Relaxed structures: Co3Cu3Al8

One point defect at a time was put into Co3Cu3Al8: Cu-on-Al antisite (site 1 of 4); Co vacancy (13-fold site); Cu vacancy (10-fold site). The perfect cell has 28 atoms. Its lattice was held, and the atoms relaxed.

Co3Cu3Al8 (P-1), relaxed in r2SCAN:
{"group": "P-1", "cell": {"a": 4.048, "b": 6.388, "c": 8.126, "alpha": 108.68, "beta": 90.0, "gamma": 108.48}, "sites": [["Al", "2i", 0.1188, 0.2378, 0.8147], ["Al", "2i", 0.1238, 0.2474, 0.3082], ["Al", "2i", 0.3745, 0.7489, 0.4513], ["Al", "2i", 0.3834, 0.767, 0.9281], ["Co", "1a", 0, 0, 0], ["Co", "2i", 0.2366, 0.4734, 0.6173], ["Cu", "1b", 0, 0, 0.5], ["Cu", "2i", 0.246, 0.4916, 0.1268]]}

Co3Cu3Al8 (started in P-1), relaxed in PBEsol (doubtful: it relaxed to a cell whose proportions differ from the given one's by over 8%):
{"group": "C2/m", "cell": {"a": 12.108, "b": 4.044, "c": 8.117, "beta": 109.77}, "sites": [["Al", "4i", 0.1165, 0.5, 0.0721], ["Al", "4i", 0.1185, 0, 0.8143], ["Al", "4i", 0.1239, 0, 0.3085], ["Al", "4i", 0.1253, 0.5, 0.5483], ["Co", "2a", 0, 0, 0], ["Co", "4i", 0.2365, 0, 0.6179], ["Cu", "2c", 0, 0, 0.5], ["Cu", "4i", 0.2459, 0, 0.1265]]}

A neutral Cu-on-Al antisite (site 1 of 4) in Co3Cu3Al8 (P-1), 28-atom cell, relaxed in r2SCAN:
28
Lattice="-6.0584 2.0242 0.0236 0 8.0968 0 -3.3439 -2.0242 -7.6353" pbc="T T T"
Cu -8.069 2.025 -7.147
Al -8.215 6.075 -7.032
Cu -6.764 -0.022 -6.661
Cu -6.783 4.074 -6.644
Al -5.335 2.038 -6.221
Al -5.29 6.061 -6.199
Al -2.695 1.914 -5.306
Al -2.676 6.182 -5.309
Co -7.25 6.073 -4.7
Co -7.246 2.025 -4.641
Al -6.098 4.053 -4.172
Al -6.096 8.093 -4.183
Cu -4.705 2.022 -3.812
Cu -4.692 6.074 -3.8
Al -3.303 4.044 -3.495
Al -3.327 0.002 -3.377
Co -2.16 2.03 -2.912
Co -2.165 6.064 -2.918
Al -6.731 2.011 -2.321
Al -6.715 6.085 -2.341
Al -4.128 2.073 -1.389
Al -4.121 6.019 -1.379
Cu -2.607 4.025 -0.995
Cu -2.648 8.12 -0.933
Al -1.143 2.023 -0.521
Al -1.232 6.074 -0.539
Co -0.021 4.061 0
Co -0.016 8.085 -0.004

A neutral Cu-on-Al antisite (site 1 of 4) in Co3Cu3Al8 (P-1), 28-atom cell, relaxed in PBEsol (doubtful: it relaxed to a cell whose proportions differ from the given one's by over 8%):
28
Lattice="-6.0541 2.022 0.0247 0 8.088 0 -3.3402 -2.022 -7.6252" pbc="T T T"
Cu -8.054 2.022 -7.141
Al -8.218 6.068 -7.01
Cu -6.753 -0.027 -6.659
Cu -6.781 4.076 -6.634
Al -5.335 2.041 -6.213
Al -5.279 6.05 -6.186
Al -2.696 1.887 -5.302
Al -2.671 6.199 -5.307
Co -7.236 6.066 -4.697
Co -7.234 2.024 -4.634
Al -6.092 4.049 -4.158
Al -6.088 8.084 -4.178
Cu -4.701 2.02 -3.808
Cu -4.685 6.068 -3.793
Al -3.297 4.039 -3.508
Al -3.33 0.002 -3.36
Co -2.163 2.028 -2.904
Co -2.17 6.056 -2.914
Al -6.73 2.005 -2.317
Al -6.709 6.084 -2.34
Al -4.133 2.085 -1.389
Al -4.122 5.996 -1.375
Cu -2.599 4.012 -0.995
Cu -2.651 8.12 -0.921
Al -1.119 2.02 -0.518
Al -1.237 6.069 -0.543
Co -0.025 4.064 0
Co -0.018 8.07 -0.004

A neutral Co vacancy (13-fold site) in Co3Cu3Al8 (P-1), 28-atom cell, relaxed in r2SCAN:
27
Lattice="-6.0584 2.0242 0.0236 0 8.0968 0 -3.3439 -2.0242 -7.6353" pbc="T T T"
Co -9.375 4.037 -7.608
Co -3.343 6.088 -7.586
Al -8.156 2.024 -7.144
Al -8.161 6.073 -7.11
Cu -6.77 -0.006 -6.672
Cu -6.766 4.056 -6.674
Al -5.297 2.022 -6.181
Al -5.293 6.071 -6.19
Al -2.7 2.145 -5.279
Al -2.7 5.948 -5.264
Co -7.24 6.074 -4.68
Al -6.129 3.968 -4.206
Al -6.147 8.179 -4.196
Cu -4.678 2.002 -3.805
Cu -4.71 6.092 -3.808
Al -3.267 0.002 -3.418
Al -3.347 4.044 -3.384
Co -2.155 2.037 -2.888
Co -2.177 6.058 -2.887
Al -6.725 2.024 -2.376
Al -6.712 6.074 -2.334
Al -4.148 2.014 -1.417
Al -4.122 6.084 -1.415
Cu -2.617 4.041 -0.938
Cu -2.611 8.105 -0.936
Al -1.194 2.024 -0.56
Al -1.19 6.074 -0.546

A neutral Co vacancy (13-fold site) in Co3Cu3Al8 (P-1), 28-atom cell, relaxed in PBEsol (doubtful: it relaxed to a cell whose proportions differ from the given one's by over 8%):
27
Lattice="-6.0541 2.022 0.0247 0 8.088 0 -3.3402 -2.022 -7.6252" pbc="T T T"
Co -9.37 4.033 -7.595
Co -3.339 6.08 -7.578
Al -8.153 2.022 -7.102
Al -8.155 6.067 -7.097
Cu -6.759 -0.008 -6.669
Cu -6.755 4.053 -6.671
Al -5.292 2.019 -6.168
Al -5.284 6.065 -6.18
Al -2.693 2.137 -5.27
Al -2.694 5.948 -5.255
Co -7.229 6.068 -4.678
Al -6.124 3.963 -4.198
Al -6.141 8.171 -4.188
Cu -4.672 2 -3.799
Cu -4.708 6.085 -3.803
Al -3.256 0.001 -3.437
Al -3.348 4.041 -3.38
Co -2.157 2.035 -2.879
Co -2.177 6.051 -2.877
Al -6.722 2.021 -2.374
Al -6.71 6.067 -2.331
Al -4.149 2.011 -1.416
Al -4.125 6.078 -1.416
Cu -2.62 4.036 -0.93
Cu -2.612 8.096 -0.937
Al -1.188 2.021 -0.564
Al -1.188 6.068 -0.548

A neutral Cu vacancy (10-fold site) in Co3Cu3Al8 (P-1), 28-atom cell, relaxed in r2SCAN:
{"group": "P-1", "cell": {"a": 6.388, "b": 8.097, "c": 8.578, "alpha": 103.65, "beta": 106.96, "gamma": 108.48}, "sites": [["Al", "2i", 0.0606, 0.3428, 0.3074], ["Al", "2i", 0.0686, 0.8444, 0.314], ["Al", "2i", 0.162, 0.0229, 0.9291], ["Al", "2i", 0.1628, 0.5226, 0.9279], ["Al", "2i", 0.3001, 0.7163, 0.5516], ["Al", "2i", 0.3051, 0.2094, 0.5498], ["Al", "2i", 0.4229, 0.4014, 0.1832], ["Al", "2i", 0.432, 0.9071, 0.1948], ["Co", "2i", 0.0068, 0.7525, 0.0061], ["Co", "2i", 0.1366, 0.9398, 0.6181], ["Co", "2i", 0.1419, 0.4383, 0.6166], ["Cu", "1h", 0.5, 0.5, 0.5], ["Cu", "2i", 0.36, 0.3063, 0.8687], ["Cu", "2i", 0.3657, 0.811, 0.8753]]}

A neutral Cu vacancy (10-fold site) in Co3Cu3Al8 (P-1), 28-atom cell, relaxed in PBEsol (doubtful: it relaxed to a cell whose proportions differ from the given one's by over 8%):
{"group": "P-1", "cell": {"a": 6.383, "b": 8.088, "c": 8.567, "alpha": 103.65, "beta": 106.95, "gamma": 108.47}, "sites": [["Al", "2i", 0.0605, 0.3433, 0.3076], ["Al", "2i", 0.0695, 0.8443, 0.3146], ["Al", "2i", 0.1611, 0.0226, 0.9287], ["Al", "2i", 0.1632, 0.5226, 0.9281], ["Al", "2i", 0.3007, 0.7169, 0.5515], ["Al", "2i", 0.3063, 0.2086, 0.5489], ["Al", "2i", 0.4226, 0.4015, 0.1834], ["Al", "2i", 0.4317, 0.9077, 0.1968], ["Co", "2i", 0.0065, 0.7523, 0.0059], ["Co", "2i", 0.136, 0.9399, 0.6187], ["Co", "2i", 0.1433, 0.4384, 0.6168], ["Cu", "1h", 0.5, 0.5, 0.5], ["Cu", "2i", 0.3597, 0.3057, 0.8682], ["Cu", "2i", 0.3666, 0.8118, 0.8767]]}
